Monoclinic NiPtAu2Ag4 from first principles

NiPtAu2Ag4 was modelled from PtAuAg2 (R3m) by making a 2 + 2 superlattice of Pt and Ni (11-20) planes. The last r2SCAN run on this cell left a force of 0.15 eV/Å, so it isn't at rest in the electronic state that this run found.

How was it computed?
We optimised the atoms and lattice with plane-wave r2SCAN in VASP, keeping the symmetry. For comparison we relaxed it with PBEsol (VASP) and the machine-learned potential MACE-MPA-0.

Computing times, on virtual CPUs of a shared Intel Xeon server
Method | k-points | One run
r2SCAN (VASP) | 7×6×3 | not given
PBEsol (VASP) | 7×6×3 | not given
v2-sregTM (VASP) | 7×6×3 | not given
MACE-MPA-0 | n/a | under 1 s on 1 CPU
PBEsol+DMFT (w2dynamics) | 8×6×4 | 16 min on 16 CPUs
One run is the wall time to compute the 16-atom cell from scratch, at fixed geometry with those k-points, plus any analysis of its bands, orbitals and charges, which differs between methods. DMFT's k-points and times are for primitive cells, which can have fewer atoms, and one run covers its bands and all the iterations of its loop.

r2SCAN tends to overstate a metal's moments. The spins were started parallel, and another order may lie lower.

What does the calculation predict?
Formation energy (eV/atom): r2SCAN gives 0.045, PBEsol gives 0.044, MACE-MPA-0 gives 0.057
Spin moment per atom (μB): r2SCAN gives 0.11, PBEsol gives 0.05
Volume per atom (Å³): r2SCAN gives 16.23, PBEsol gives 15.70, MACE-MPA-0 gives 16.81
Bulk modulus (GPa): MACE-MPA-0 gives 113

It has no band gap in r2SCAN. Dynamical mean-field theory (PBEsol+DMFT in w2dynamics; U = 8.5 eV and J = 0.93 eV on Ni d) describes the paramagnet at 600 K. Such results depend on U and J. The paramagnet is a Fermi liquid. It has a mass enhancement of 2.0 and no large unscreened d moment.

What is known of its stability?
At 0 K, MACE-MPA-0 finds no imaginary vibration in a supercell of 64 atoms. In r2SCAN it is unstable against its elements.

Where are the atoms?
data_NiPtAu2Ag4
_symmetry_space_group_name_H-M 'Pc'
_symmetry_Int_Tables_number 7
_cell_length_a 9.47
_cell_length_b 5.638
_cell_length_c 4.931
_cell_angle_alpha 90
_cell_angle_beta 99.59
_cell_angle_gamma 90
loop_
_atom_site_label
_atom_site_fract_x
_atom_site_fract_y
_atom_site_fract_z
Ag1 0.2371 0.3805 0.2505
Ag2 0.2417 0.1259 0.7454
Ag3 0.4964 0.6248 0.4989
Ag4 0.4966 0.1263 0.4992
Ni1 0.9974 0.3694 0.4991
Pt1 0.0005 0.1334 0.0003
Au1 0.7598 0.6201 0.2484
Au2 0.7543 0.1256 0.2528